Relaxed structures: SrCoRuGe2

Films of SrCoRuGe2 with (100) faces were cut to different thicknesses. Each has the bulk's composition, and bare surfaces. The in-plane lattice was held at the bulk's, and all atoms relaxed.

The (100) surface of SrCoRuGe2 (I-4m2), 4.1 Å film, spin-polarized, relaxed in r2SCAN:
10
Lattice="4.1525 0 0 0 10.6696 0 0 0 15.0622" pbc="T T F"
Ge 2.076 9.423 6.033
Ge 2.076 1.466 6.489
Sr 2.076 5.06 6.496
Co 0 8.224 6.479
Ru 0 2.502 7.214
Ru 2.076 7.837 7.848
Co 2.076 2.889 8.583
Ge 0 6.8 8.573
Sr 0 10.394 8.566
Ge 0 4.088 9.029

The (100) surface of SrCoRuGe2 (I-4m2), 4.1 Å film, spin-polarized, relaxed in PBEsol (doubtful: this method may have relaxed the cell to another structure than the given one):
10
Lattice="4.1238 0 0 0 10.5034 0 0 0 15.0622" pbc="T T F"
Ge 2.062 1.274 6.234
Ge 2.062 9.085 6.336
Sr 2.062 5.333 6.521
Ru 0 2.516 6.699
Co 0 8.05 6.997
Co 2.062 2.799 8.065
Ru 2.062 7.768 8.363
Sr 0 0.081 8.541
Ge 0 3.833 8.726
Ge 0 6.526 8.828

The (100) surface of SrCoRuGe2 (I-4m2), 4.1 Å film, spin-polarized, relaxed in r2SCAN+rVV10:
10
Lattice="4.1393 0 0 0 10.5752 0 0 0 15.0622" pbc="T T F"
Ge 2.07 9.348 6.03
Ge 2.07 1.447 6.469
Sr 2.07 5.016 6.481
Co 0 8.143 6.486
Ru 0 2.484 7.208
Ru 2.07 7.772 7.854
Co 2.07 2.855 8.576
Ge 0 6.734 8.593
Sr 0 10.304 8.581
Ge 0 4.06 9.032

The (100) surface of SrCoRuGe2 (I-4m2), 6.2 Å film, relaxed in r2SCAN:
15
Lattice="4.1525 0 0 0 10.6696 0 0 0 17.1244" pbc="T T F"
Sr 2.076 5.36 6.318
Ge 2.076 8.976 6.406
Ge 2.076 1.584 6.519
Ru 0 2.71 6.6
Co 0 8.108 6.879
Sr 0 0.026 8.562
Co 2.076 2.772 8.562
Ge 0 3.994 8.562
Ge 0 6.558 8.562
Ru 2.076 7.862 8.562
Co 0 8.108 10.245
Ru 0 2.71 10.524
Ge 2.076 1.584 10.605
Ge 2.076 8.976 10.718
Sr 2.076 5.36 10.807

The (100) surface of SrCoRuGe2 (I-4m2), 6.2 Å film, relaxed in PBEsol:
15
Lattice="4.1238 0 0 0 10.5034 0 0 0 17.1244" pbc="T T F"
Sr 2.062 5.27 6.354
Ge 2.062 8.95 6.432
Ge 2.062 1.48 6.503
Ru 0 2.633 6.589
Co 0 8.017 6.923
Sr 0 0.056 8.562
Co 2.062 2.682 8.562
Ge 0 3.891 8.562
Ge 0 6.427 8.562
Ru 2.062 7.768 8.562
Co 0 8.017 10.201
Ru 0 2.633 10.535
Ge 2.062 1.48 10.621
Ge 2.062 8.95 10.693
Sr 2.062 5.27 10.771

The (100) surface of SrCoRuGe2 (I-4m2), 6.2 Å film, relaxed in r2SCAN+rVV10:
15
Lattice="4.1393 0 0 0 10.5752 0 0 0 17.1244" pbc="T T F"
Sr 2.07 5.318 6.319
Ge 2.07 8.939 6.412
Ge 2.07 1.533 6.515
Ru 0 2.671 6.596
Co 0 8.047 6.884
Sr 0 0.032 8.562
Co 2.07 2.726 8.562
Ge 0 3.945 8.562
Ge 0 6.497 8.562
Ru 2.07 7.81 8.562
Co 0 8.047 10.24
Ru 0 2.671 10.528
Ge 2.07 1.533 10.609
Ge 2.07 8.939 10.713
Sr 2.07 5.318 10.806

The (100) surface of SrCoRuGe2 (I-4m2), 8.2 Å film, relaxed in r2SCAN:
20
Lattice="4.1525 0 0 0 10.6696 0 0 0 19.1866" pbc="T T F"
Ge 2.076 8.666 6.318
Ge 2.076 1.793 6.421
Sr 2.076 5.373 6.35
Ru 0 2.886 6.623
Co 0 7.976 6.926
Sr 0 10.658 8.189
Co 2.076 2.799 8.55
Ru 2.076 7.868 8.619
Ge 0 4.006 8.697
Ge 0 6.658 8.812
Ge 2.076 1.323 10.374
Ge 2.076 9.341 10.49
Ru 0 2.534 10.568
Co 0 8.134 10.637
Sr 2.076 5.323 10.997
Co 2.076 2.641 12.261
Ru 2.076 8.221 12.563
Sr 0 0.038 12.836
Ge 0 7.127 12.766
Ge 0 3.332 12.868

The (100) surface of SrCoRuGe2 (I-4m2), 8.2 Å film, relaxed in PBEsol:
20
Lattice="4.1238 0 0 0 10.5034 0 0 0 19.1866" pbc="T T F"
Ge 2.062 8.683 6.323
Ge 2.062 1.658 6.428
Sr 2.062 5.292 6.38
Ru 0 2.783 6.62
Co 0 7.895 6.936
Sr 0 0.004 8.276
Co 2.062 2.72 8.542
Ru 2.062 7.77 8.582
Ge 0 3.921 8.682
Ge 0 6.538 8.79
Ge 2.062 1.287 10.397
Ge 2.062 9.173 10.505
Ru 0 2.519 10.605
Co 0 7.971 10.645
Sr 2.062 5.255 10.911
Co 2.062 2.643 12.251
Ru 2.062 8.035 12.566
Sr 0 0.041 12.807
Ge 0 6.91 12.759
Ge 0 3.431 12.863

The (100) surface of SrCoRuGe2 (I-4m2), 8.2 Å film, relaxed in r2SCAN+rVV10:
20
Lattice="4.1393 0 0 0 10.5752 0 0 0 19.1866" pbc="T T F"
Sr 2.07 5.33 6.346
Ge 2.07 8.644 6.322
Ge 2.07 1.732 6.425
Ru 0 2.838 6.617
Co 0 7.923 6.924
Sr 0 10.567 8.227
Co 2.07 2.76 8.544
Ru 2.07 7.809 8.61
Ge 0 3.963 8.685
Ge 0 6.597 8.799
Ge 2.07 1.309 10.387
Ge 2.07 9.251 10.502
Ru 0 2.522 10.577
Co 0 8.048 10.642
Sr 2.07 5.279 10.96
Co 2.07 2.636 12.263
Ru 2.07 8.126 12.57
Sr 0 0.043 12.841
Ge 0 7.02 12.762
Ge 0 3.357 12.865
